Crystal record: Ge6SiO8 (P63mc)

Ge6SiO8 was modelled from Sn6SiO8 (P63mc) by replacing Sn by Ge.

Method
We optimised the atoms and lattice with plane-wave PBE in GPAW, keeping the symmetry. We then ran the hybrid r2SCAN0 (VASP) and r2SCAN (VASP) on the result. For comparison we relaxed it with the machine-learned potential SevenNet-l3i5.

Computing times, on virtual CPUs of a shared server
Method | k-points | One run
PBE (GPAW) | 3×3×2 | 4.7 min on 8 CPUs
r2SCAN (VASP) | 3×3×2 | not given
r2SCAN0 (VASP) | 2×2×1 | not given
SevenNet-l3i5 | n/a | 2.1 s on 1 CPU
One run is the wall time to compute the 30-atom cell from scratch, at fixed geometry with those k-points, plus any analysis of its bands, orbitals and charges, which differs between methods.

A machine-learned potential finds that this structure, once disturbed, distorts and gains at least 22 meV per atom.

Structure
The crystal is hexagonal, P63mc (No. 186), with a = 7.102 Å, c = 11.589 Å. Its sites are O 6c (0.3938, 0.1969, 0.4202), 6c (0.5390, 0.0781, 0.0469), 2b (1/3, 2/3, 0.1179), 2b (2/3, 1/3, 0.2390); Si 2b (2/3, 1/3, 0.0955); Ge 6c (0.1796, 0.3593, 0.0867), 6c (0.5128, 0.0257, 0.3563). Si has 4 O at 1.66 to 1.67 Å; Ge has 4 O at 1.92 to 2.33 Å.

Properties
Property | Method and value
Band gap (eV) | PBE gives 2.76, r2SCAN0 gives 4.73, r2SCAN gives 3.11
Formation energy (eV/atom) | PBE gives −1.448, SevenNet-l3i5 gives −1.470
Volume per atom (Å³) | PBE gives 16.87, SevenNet-l3i5 gives 17.07
Highest TO phonon at Γ (cm⁻¹) | SevenNet-l3i5 gives 811

In PBE the gap is nearly direct; the valence edge is mainly O p and Ge s; the conduction edge is mainly Ge p.

Stability
At 0 K, local-orbital PBE in the program SIESTA finds it unstable, with imaginary vibration at the zone centre (down to 96i cm⁻¹).